Trigonal HfNbMo2N4 from first principles

This crystal was modelled from HfNbMo2N4 (P3m1; itself made from NbN by substitution) by rearranging the Nb and Hf atoms into a pattern of space group P-3m1.

PBEsol: plane-wave DFT (Quantum ESPRESSO), gave the structure
PET-OMat-S: machine-learned potential, relaxed for itself
r2SCAN: meta-GGA DFT (VASP), relaxed for itself

Computing times, on virtual CPUs of a shared AMD EPYC server
Method | k-points | One run
PBEsol (Quantum ESPRESSO) | 12×12×2 | 3.8 min on 8 CPUs
OFR2 (VASP) | 12×12×2 | not given
r2SCAN (VASP) | 12×12×2 | not given
PET-OMat-S | n/a | under 1 s on 1 CPU
One run is the wall time to compute the 16-atom cell from scratch, at fixed geometry with those k-points, plus any analysis of its bands, orbitals and charges, which differs between methods.

The density of states is a broadened average over interpolated bands, and can be 20% or more from the value at the Fermi level itself.

Property | PBEsol | PET-OMat-S | r2SCAN
Formation energy (eV/atom) | −0.963 | −0.789 | −0.919
Volume per atom (Å³) | 10.33 | 10.66 | 10.56
Bulk modulus (GPa) | n/a | 299 | n/a
Density of states within 0.4 eV of E_F (states/eV per atom) | 0.49 | n/a | 0.50

It has no band gap in PBEsol.

At 0 K, PET-OMat-S finds no imaginary vibration in a supercell of 64 atoms.

Trigonal, P-3m1 (No. 164), with a = 2.959 Å, c = 21.801 Å
N 1a (0, 0, 0), 1b (0, 0, 1/2), 2c (0, 0, 0.1212), 2c (0, 0, 0.3803), 2c (0, 0, 0.2466)
Nb 2d (1/3, 2/3, 0.1856)
Hf 2d (2/3, 1/3, 0.3123)
Mo 2d (2/3, 1/3, 0.0615), 2d (1/3, 2/3, 0.4374)